Relaxed structures: CuYO2

Shear strain was applied to CuYO2 between [0001] and [1-100]. The strain is the decrease of the right angle between them, in hundredths of a radian. Only the atoms relaxed in the strained cells.

CuYO2 (R-3m), +2.25% shear strain between [0001] and [1-100], relaxed in PBEsol (VASP):
{"group": "C2/m", "cell": {"a": 6.083, "b": 3.512, "c": 5.955, "beta": 108.61}, "sites": [["Cu", "2a", 0, 0, 0], ["O", "4i", 0.1104, 0, 0.3199], ["Y", "2d", 0, 0.5, 0.5]]}

CuYO2 (R-3m), +4.5% shear strain between [0001] and [1-100], relaxed in PBEsol (VASP):
{"group": "C2/m", "cell": {"a": 6.084, "b": 3.512, "c": 5.912, "beta": 107.46}, "sites": [["Cu", "2a", 0, 0, 0], ["O", "4i", 0.1141, 0, 0.3197], ["Y", "2d", 0, 0.5, 0.5]]}

CuYO2 (R-3m), +6.75% shear strain between [0001] and [1-100], relaxed in PBEsol (VASP):
{"group": "C2/m", "cell": {"a": 6.086, "b": 3.512, "c": 5.871, "beta": 106.3}, "sites": [["Cu", "2a", 0, 0, 0], ["O", "4i", 0.1177, 0, 0.3192], ["Y", "2d", 0, 0.5, 0.5]]}
